Relaxed structures: Mg3ZnO4

Biaxial strain was applied to Mg3ZnO4 in the (010) plane. Positive strain is tensile. Indices refer to the conventional cell of the ordered crystal (Pmm2). On the hexagonal axes of the simpler crystal in which Mg and Zn aren't told apart, (010) is of the type {0001}. The atoms and the rest of the lattice relaxed, so that the only stress is the imposed one.

Mg3ZnO4 (Pmm2), -1.5% biaxial strain in the (010) plane, relaxed in PBEsol (VASP):
{"group": "Pmm2", "cell": {"a": 3.439, "b": 4.28, "c": 5.934}, "sites": [["Mg", "1a", 0, 0, 0.1681], ["Mg", "1b", 0, 0.5, 0.8316], ["Mg", "1c", 0.5, 0, 0.6656], ["O", "1a", 0, 0, 0.8327], ["O", "1b", 0, 0.5, 0.1646], ["O", "1c", 0.5, 0, 0.333], ["O", "1d", 0.5, 0.5, 0.6696], ["Zn", "1d", 0.5, 0.5, 0.3347]]}

Mg3ZnO4 (Pmm2), -0.75% biaxial strain in the (010) plane, relaxed in PBEsol (VASP):
{"group": "Pmm2", "cell": {"a": 3.465, "b": 4.255, "c": 5.979}, "sites": [["Mg", "1a", 0, 0, 0.1681], ["Mg", "1b", 0, 0.5, 0.8316], ["Mg", "1c", 0.5, 0, 0.6656], ["O", "1a", 0, 0, 0.8327], ["O", "1b", 0, 0.5, 0.1646], ["O", "1c", 0.5, 0, 0.3331], ["O", "1d", 0.5, 0.5, 0.6697], ["Zn", "1d", 0.5, 0.5, 0.3347]]}

Mg3ZnO4 (Pmm2), +0.75% biaxial strain in the (010) plane, relaxed in PBEsol (VASP):
{"group": "Pmm2", "cell": {"a": 3.518, "b": 4.208, "c": 6.07}, "sites": [["Mg", "1a", 0, 0, 0.168], ["Mg", "1b", 0, 0.5, 0.8316], ["Mg", "1c", 0.5, 0, 0.6657], ["O", "1a", 0, 0, 0.8326], ["O", "1b", 0, 0.5, 0.1644], ["O", "1c", 0.5, 0, 0.3332], ["O", "1d", 0.5, 0.5, 0.6698], ["Zn", "1d", 0.5, 0.5, 0.3346]]}

Mg3ZnO4 (Pmm2), +1.5% biaxial strain in the (010) plane, relaxed in PBEsol (VASP):
{"group": "Pmm2", "cell": {"a": 3.544, "b": 4.186, "c": 6.115}, "sites": [["Mg", "1a", 0, 0, 0.168], ["Mg", "1b", 0, 0.5, 0.8316], ["Mg", "1c", 0.5, 0, 0.6658], ["O", "1a", 0, 0, 0.8325], ["O", "1b", 0, 0.5, 0.1643], ["O", "1c", 0.5, 0, 0.3333], ["O", "1d", 0.5, 0.5, 0.6699], ["Zn", "1d", 0.5, 0.5, 0.3346]]}

Mg3ZnO4 (Pmm2), +1.5% biaxial strain in the (010) plane, other dimensions held, relaxed in PBEsol (VASP):
{"group": "Pmm2", "cell": {"a": 3.544, "b": 4.231, "c": 6.115}, "sites": [["Mg", "1a", 0, 0, 0.1682], ["Mg", "1b", 0, 0.5, 0.8316], ["Mg", "1c", 0.5, 0, 0.6656], ["O", "1a", 0, 0, 0.8326], ["O", "1b", 0, 0.5, 0.1646], ["O", "1c", 0.5, 0, 0.3332], ["O", "1d", 0.5, 0.5, 0.6696], ["Zn", "1d", 0.5, 0.5, 0.3346]]}
